Relaxed structures: MgTe

In MgTe, a fraction x of the Te atoms was replaced by S. Every composition used one cell of 12 atoms with 6 of these sites, and the atoms and the lattice relaxed.

MgTe (C2/m), relaxed in rVV10 (our DFT code):
{"group": "C2/m", "cell": {"a": 8.092, "b": 4.672, "c": 7.566, "beta": 110.87}, "sites": [["Mg", "4i", 0.1166, 0, 0.3496], ["Te", "4i", 0.2454, 0.5, 0.2359]]}

MgTe (C2/m), relaxed in r2SCAN+D3(BJ) (VASP):
{"group": "C2/m", "cell": {"a": 7.997, "b": 4.618, "c": 7.588, "beta": 110.55}, "sites": [["Mg", "4i", 0.1175, 0, 0.3525], ["Te", "4i", 0.2474, 0.5, 0.242]]}

MgTe (C2/m), relaxed in HSE06+D3(BJ) (our DFT code):
{"group": "C2/m", "cell": {"a": 7.897, "b": 4.558, "c": 7.289, "beta": 111.2}, "sites": [["Mg", "4i", 0.1162, 0, 0.3488], ["Te", "4i", 0.2433, 0.5, 0.2302]]}

MgTe (C2/m), relaxed in LDA (SIESTA):
{"group": "C2/m", "cell": {"a": 7.935, "b": 4.582, "c": 7.256, "beta": 111.35}, "sites": [["Mg", "4i", 0.1165, 0, 0.3493], ["Te", "4i", 0.2417, 0.5, 0.2248]]}

Mg3Te2S (Cm), relaxed in r2SCAN+D3(BJ) (VASP):
{"group": "Cm", "cell": {"a": 7.698, "b": 13.337, "c": 7.358, "beta": 110.36}, "sites": [["Mg", "2a", 0.2015, 0, 0.6695], ["Mg", "2a", 0.4587, 0, 0.3688], ["Mg", "4b", 0.2334, 0.321, 0.6687], ["Mg", "4b", 0.4511, 0.3345, 0.3562], ["S", "4b", 0.0707, 0.166, 0.7152], ["Te", "2a", 0.0828, 0, 0.2357], ["Te", "2a", 0.0931, 0.5, 0.7755], ["Te", "4b", 0.0767, 0.3326, 0.2352]]}

Mg3Te2S (Cm), relaxed in HSE06+D3(BJ) (our DFT code):
{"group": "Cm", "cell": {"a": 7.62, "b": 13.208, "c": 7.061, "beta": 110.99}, "sites": [["Mg", "2a", 0.2048, 0, 0.6769], ["Mg", "2a", 0.4588, 0, 0.3626], ["Mg", "4b", 0.2353, 0.3203, 0.6761], ["Mg", "4b", 0.449, 0.3354, 0.3524], ["S", "4b", 0.0735, 0.1655, 0.7257], ["Te", "2a", 0.0804, 0, 0.2238], ["Te", "2a", 0.0966, 0.5, 0.7832], ["Te", "4b", 0.0719, 0.3313, 0.2225]]}

Mg2TeS (Cm), relaxed in rVV10 (our DFT code):
{"group": "Cm", "cell": {"a": 7.62, "b": 4.4, "c": 7.104, "beta": 110.93}, "sites": [["Mg", "2a", 0.1011, 0, 0.3032], ["Mg", "2a", 0.3806, 0.5, 0.642], ["S", "2a", 0.2563, 0.5, 0.2688], ["Te", "2a", 0.2619, 0, 0.7861]]}

Mg2TeS (Cm), relaxed in r2SCAN+D3(BJ) (VASP):
{"group": "Cm", "cell": {"a": 7.542, "b": 4.354, "c": 7.065, "beta": 110.83}, "sites": [["Mg", "2a", 0.1038, 0, 0.3112], ["Mg", "2a", 0.3798, 0.5, 0.6393], ["S", "2a", 0.2564, 0.5, 0.2692], ["Te", "2a", 0.26, 0, 0.7802]]}

Mg2TeS (Cm), relaxed in HSE06+D3(BJ) (our DFT code):
{"group": "Cm", "cell": {"a": 7.467, "b": 4.309, "c": 6.823, "beta": 111.44}, "sites": [["Mg", "2a", 0.0995, 0, 0.2991], ["Mg", "2a", 0.3815, 0.5, 0.6442], ["S", "2a", 0.2542, 0.5, 0.2629], ["Te", "2a", 0.2648, 0, 0.7938]]}

Mg2TeS (started in Cm), relaxed in LDA (SIESTA):
{"group": "R3m", "cell": {"a": 4.344, "c": 18.876}, "sites": [["Mg", "3a", 0, 0, 0.1183], ["Mg", "3a", 0, 0, 0.9008], ["S", "3a", 0, 0, 0.2476], ["Te", "3a", 0, 0, 0.7331]]}

Mg6TeS5 (Cm), relaxed in rVV10 (our DFT code):
{"group": "Cm", "cell": {"a": 7.371, "b": 12.702, "c": 7.057, "beta": 111.34}, "sites": [["Mg", "2a", 0.2063, 0, 0.6615], ["Mg", "2a", 0.4431, 0, 0.3297], ["Mg", "4b", 0.2307, 0.323, 0.659], ["Mg", "4b", 0.4353, 0.3347, 0.3185], ["S", "2a", 0.0937, 0, 0.2744], ["S", "4b", 0.074, 0.166, 0.7174], ["S", "4b", 0.0852, 0.3326, 0.2715], ["Te", "2a", 0.1066, 0.5, 0.8018]]}

Mg6TeS5 (Cm), relaxed in r2SCAN+D3(BJ) (VASP):
{"group": "Cm", "cell": {"a": 7.298, "b": 12.567, "c": 7.008, "beta": 111.4}, "sites": [["Mg", "2a", 0.2055, 0, 0.6591], ["Mg", "2a", 0.4446, 0, 0.3352], ["Mg", "4b", 0.2303, 0.3227, 0.6562], ["Mg", "4b", 0.4359, 0.3348, 0.3218], ["S", "2a", 0.0934, 0, 0.275], ["S", "4b", 0.0743, 0.166, 0.7173], ["S", "4b", 0.085, 0.3325, 0.2719], ["Te", "2a", 0.1054, 0.5, 0.7964]]}

Mg6TeS5 (Cm), relaxed in HSE06+D3(BJ) (our DFT code):
{"group": "Cm", "cell": {"a": 7.274, "b": 12.449, "c": 6.771, "beta": 112.42}, "sites": [["Mg", "2a", 0.2238, 0, 0.6703], ["Mg", "2a", 0.4575, 0, 0.3349], ["Mg", "4b", 0.2353, 0.3355, 0.6856], ["Mg", "4b", 0.4335, 0.3218, 0.3388], ["S", "2a", 0.0747, 0.5, 0.7323], ["S", "4b", 0.0862, 0.1683, 0.7372], ["S", "4b", 0.0887, 0.3343, 0.272], ["Te", "2a", 0.0565, 0, 0.1952]]}

MgS (C2/m), relaxed in rVV10 (our DFT code):
{"group": "C2/m", "cell": {"a": 7.219, "b": 4.163, "c": 6.802, "beta": 110.98}, "sites": [["Mg", "4i", 0.108, 0, 0.3266], ["S", "4i", 0.2461, 0, 0.7357]]}

MgS (C2/m), relaxed in r2SCAN+D3(BJ) (VASP):
{"group": "C2/m", "cell": {"a": 7.173, "b": 4.105, "c": 6.812, "beta": 112.22}, "sites": [["Mg", "4i", 0.1048, 0, 0.3298], ["S", "4i", 0.2499, 0.5, 0.2656]]}
